Cubic LiK2AlCl6 from first principles

This crystal was built from LiIn2AlCl6 (Fm-3m) by replacing In by K.

Method
HSE06: hybrid DFT (VASP), gave the structure
r2SCAN: meta-GGA DFT (VASP), relaxed for itself
SevenNet-0: machine-learned potential, relaxed for itself

Computing times, on virtual CPUs of a shared Intel Xeon server
Method | k-points | One run
HSE06 (VASP) | 3×3×3 | not given
r2SCAN (VASP) | 4×4×4 | not given
rSCAN (GPAW) | 4×4×4 | 2.8 min on 2 CPUs
HSE03 (VASP) | 3×3×3 | not given
HSE06+BSE (VASP) | 5×5×5 | not given
SevenNet-0 | n/a | under 1 s on 1 CPU
One run is the wall time to compute the 10-atom cell from scratch, at fixed geometry with those k-points, plus any analysis of its bands, orbitals and charges, which differs between methods. Semilocal runs correct the energies, forces and stresses of HSE06 (VASP) for a coarse k-mesh, and a single run's time leaves them out. The time of a method with +BSE in its name includes its semilocal bands and screening, but not the run whose gap it borrows.

A review of the runs doubts the band gap from PBEsol (GPAW, local orbitals), as the result may owe much to the strain of another method's geometry.

Structure
The crystal is cubic (Fm-3m). Its primitive cell in extended XYZ format, in Å:
10
Lattice="0 4.9002 4.9002 4.9002 0 4.9002 4.9002 4.9002 0" pbc="T T T"
Li 0 0 0
Al 4.9 4.9 4.9
Cl 2.574 4.9 4.9
Cl 7.227 4.9 4.9
Cl 4.9 2.574 4.9
Cl 4.9 7.227 4.9
Cl 4.9 4.9 2.574
Cl 4.9 4.9 7.227
K 2.45 2.45 2.45
K 7.35 7.35 7.35

Li has 6 Cl at 2.57 Å; Al has 6 Cl at 2.33 Å.

Properties
Property | Method and value
Band gap (eV) | HSE06 gives 5.55, r2SCAN gives 4.93
Formation energy (eV/atom) | HSE06 gives −1.875, r2SCAN gives −2.039, SevenNet-0 gives −1.854
Volume per atom (Å³) | HSE06 gives 23.53, r2SCAN gives 23.00, SevenNet-0 gives 24.21
Bulk modulus (GPa) | SevenNet-0 gives 27
Harmonic-mean electron mass (m_e) | r2SCAN gives 0.589
Shear modulus (GPa) | SevenNet-0 gives 13

In HSE06 the gap is direct; the valence edge is mainly Cl p. LDA in the program Quantum ESPRESSO disagrees on the volume per atom, giving 21.26 Å³. Excitons were added by the Bethe-Salpeter equation (HSE06+BSE, in VASP), on PBEsol bands moved rigidly to the gap of HSE06. In tests, such excitons' binding energies lay up to 35% above those of published calculations. The ions are held still. In a polar crystal their screening weakens the real binding, at times severalfold if it is well under 1 eV. The equation's k-mesh and limited bands can put its refractive index 5% off, or 10% near the absorption edge. HSE06's gap is often 1 to 3 eV too narrow in a wide-gap crystal, and about 1 eV in a thin film, which puts the excitons too low by as much, and an index up to 15% too high. In HSE06+BSE, the lowest direct exciton's binding energy is 0.90 eV and the mean refractive index at 589 nm is 1.82. The binding energy counts from the smallest direct gap, and that exciton is dark or weak.

Stability
At 0 K, PBEsol in the program VASP finds it unstable, with imaginary vibration at the zone centre (down to 43i cm⁻¹).